Relaxed structures: Pt2Cu

In Pt2Cu, every Cu atom was replaced by Li, Zn or Au. Each began in the structure of Pt2Cu, and the atoms and the lattice relaxed within its symmetry.

Pt2Cu (Fd-3m), unstable to distortion according to a learned potential, relaxed in r2SCAN (our DFT code):
{"group": "Fd-3m", "origin": 2, "cell": {"a": 7.296}, "sites": [["Cu", "8b", 0.125, 0.125, 0.625], ["Pt", "16c", 0, 0, 0]]}

Pt2Cu (Fd-3m), unstable to distortion according to a learned potential, relaxed in PBEsol (GPAW):
{"group": "Fd-3m", "origin": 2, "cell": {"a": 7.257}, "sites": [["Cu", "8b", 0.125, 0.125, 0.625], ["Pt", "16c", 0, 0, 0]]}

Pt2Cu (Fd-3m), unstable to distortion according to a learned potential, relaxed in LDA (VASP):
{"group": "Fd-3m", "origin": 2, "cell": {"a": 7.214}, "sites": [["Cu", "8b", 0.125, 0.125, 0.625], ["Pt", "16c", 0, 0, 0]]}

Pt2Cu (Fd-3m), unstable to distortion according to a learned potential, relaxed in r2SCAN+SOC (our DFT code):
{"group": "Fd-3m", "origin": 2, "cell": {"a": 7.293}, "sites": [["Cu", "8b", 0.125, 0.125, 0.625], ["Pt", "16c", 0, 0, 0]]}

Pt2Cu (Fd-3m), unstable to distortion according to a learned potential, relaxed in SCAN+rVV10 (VASP):
{"group": "Fd-3m", "origin": 2, "cell": {"a": 7.19}, "sites": [["Cu", "8b", 0.125, 0.125, 0.625], ["Pt", "16c", 0, 0, 0]]}

Pt2Cu (Fd-3m), unstable to distortion according to a learned potential, relaxed in HSE06 (our DFT code):
{"group": "Fd-3m", "origin": 2, "cell": {"a": 7.301}, "sites": [["Cu", "8b", 0.125, 0.125, 0.625], ["Pt", "16c", 0, 0, 0]]}

Pt2Li (Fd-3m), relaxed in r2SCAN (our DFT code):
{"group": "Fd-3m", "origin": 2, "cell": {"a": 7.38}, "sites": [["Li", "8b", 0.125, 0.125, 0.625], ["Pt", "16c", 0, 0, 0]]}

Pt2Li (Fd-3m), relaxed in LDA (VASP):
{"group": "Fd-3m", "origin": 2, "cell": {"a": 7.307}, "sites": [["Li", "8b", 0.125, 0.125, 0.625], ["Pt", "16c", 0, 0, 0]]}

Pt2Li (Fd-3m), relaxed in r2SCAN+SOC (our DFT code):
{"group": "Fd-3m", "origin": 2, "cell": {"a": 7.374}, "sites": [["Li", "8b", 0.125, 0.125, 0.625], ["Pt", "16c", 0, 0, 0]]}

Pt2Li (Fd-3m), relaxed in SCAN+rVV10 (VASP):
{"group": "Fd-3m", "origin": 2, "cell": {"a": 7.259}, "sites": [["Li", "8b", 0.125, 0.125, 0.625], ["Pt", "16c", 0, 0, 0]]}

Pt2Li (Fd-3m), relaxed in HSE06 (our DFT code):
{"group": "Fd-3m", "origin": 2, "cell": {"a": 7.37}, "sites": [["Li", "8b", 0.125, 0.125, 0.625], ["Pt", "16c", 0, 0, 0]]}

Pt2Zn (Fd-3m), unstable to distortion according to a learned potential, relaxed in PBEsol (GPAW):
{"group": "Fd-3m", "origin": 2, "cell": {"a": 7.339}, "sites": [["Pt", "16c", 0, 0, 0], ["Zn", "8b", 0.125, 0.125, 0.625]]}

Pt2Zn (Fd-3m), unstable to distortion according to a learned potential, relaxed in LDA (VASP):
{"group": "Fd-3m", "origin": 2, "cell": {"a": 7.301}, "sites": [["Pt", "16c", 0, 0, 0], ["Zn", "8b", 0.125, 0.125, 0.625]]}

Pt2Zn (Fd-3m), unstable to distortion according to a learned potential, relaxed in r2SCAN+SOC (our DFT code):
{"group": "Fd-3m", "origin": 2, "cell": {"a": 7.369}, "sites": [["Pt", "16c", 0, 0, 0], ["Zn", "8b", 0.125, 0.125, 0.625]]}

Pt2Zn (Fd-3m), unstable to distortion according to a learned potential, relaxed in SCAN+rVV10 (VASP):
{"group": "Fd-3m", "origin": 2, "cell": {"a": 7.274}, "sites": [["Pt", "16c", 0, 0, 0], ["Zn", "8b", 0.125, 0.125, 0.625]]}

Pt2Zn (Fd-3m), unstable to distortion according to a learned potential, relaxed in HSE06 (our DFT code):
{"group": "Fd-3m", "origin": 2, "cell": {"a": 7.377}, "sites": [["Pt", "16c", 0, 0, 0], ["Zn", "8b", 0.125, 0.125, 0.625]]}

Pt2Au (Fd-3m), unstable to distortion according to a learned potential, relaxed in r2SCAN (our DFT code):
{"group": "Fd-3m", "origin": 2, "cell": {"a": 7.424}, "sites": [["Au", "8b", 0.125, 0.125, 0.625], ["Pt", "16c", 0, 0, 0]]}

Pt2Au (Fd-3m), unstable to distortion according to a learned potential, relaxed in PBEsol (GPAW):
{"group": "Fd-3m", "origin": 2, "cell": {"a": 7.378}, "sites": [["Au", "8b", 0.125, 0.125, 0.625], ["Pt", "16c", 0, 0, 0]]}

Pt2Au (Fd-3m), unstable to distortion according to a learned potential, relaxed in LDA (VASP):
{"group": "Fd-3m", "origin": 2, "cell": {"a": 7.331}, "sites": [["Au", "8b", 0.125, 0.125, 0.625], ["Pt", "16c", 0, 0, 0]]}

Pt2Au (Fd-3m), unstable to distortion according to a learned potential, relaxed in r2SCAN+SOC (our DFT code):
{"group": "Fd-3m", "origin": 2, "cell": {"a": 7.417}, "sites": [["Au", "8b", 0.125, 0.125, 0.625], ["Pt", "16c", 0, 0, 0]]}

Pt2Au (Fd-3m), unstable to distortion according to a learned potential, relaxed in SCAN+rVV10 (VASP):
{"group": "Fd-3m", "origin": 2, "cell": {"a": 7.327}, "sites": [["Au", "8b", 0.125, 0.125, 0.625], ["Pt", "16c", 0, 0, 0]]}

Pt2Au (Fd-3m), unstable to distortion according to a learned potential, relaxed in HSE06 (our DFT code):
{"group": "Fd-3m", "origin": 2, "cell": {"a": 7.406}, "sites": [["Au", "8b", 0.125, 0.125, 0.625], ["Pt", "16c", 0, 0, 0]]}

Pt2Au (Fd-3m), held on the lattice of Pt2Cu, relaxed in r2SCAN (our DFT code):
{"group": "Fd-3m", "origin": 2, "cell": {"a": 7.296}, "sites": [["Au", "8b", 0.125, 0.125, 0.625], ["Pt", "16c", 0, 0, 0]]}

Pt2Au (Fd-3m), held on the lattice of Pt2Cu, relaxed in PBEsol (GPAW):
{"group": "Fd-3m", "origin": 2, "cell": {"a": 7.257}, "sites": [["Au", "8b", 0.125, 0.125, 0.625], ["Pt", "16c", 0, 0, 0]]}

Pt2Au (Fd-3m), held on the lattice of Pt2Cu, relaxed in LDA (VASP):
{"group": "Fd-3m", "origin": 2, "cell": {"a": 7.214}, "sites": [["Au", "8b", 0.125, 0.125, 0.625], ["Pt", "16c", 0, 0, 0]]}

Pt2Au (Fd-3m), held on the lattice of Pt2Cu, relaxed in r2SCAN+SOC (our DFT code):
{"group": "Fd-3m", "origin": 2, "cell": {"a": 7.293}, "sites": [["Au", "8b", 0.125, 0.125, 0.625], ["Pt", "16c", 0, 0, 0]]}

Pt2Au (Fd-3m), held on the lattice of Pt2Cu, relaxed in SCAN+rVV10 (VASP):
{"group": "Fd-3m", "origin": 2, "cell": {"a": 7.19}, "sites": [["Au", "8b", 0.125, 0.125, 0.625], ["Pt", "16c", 0, 0, 0]]}

Pt2Au (Fd-3m), held on the lattice of Pt2Cu, relaxed in HSE06 (our DFT code):
{"group": "Fd-3m", "origin": 2, "cell": {"a": 7.301}, "sites": [["Au", "8b", 0.125, 0.125, 0.625], ["Pt", "16c", 0, 0, 0]]}
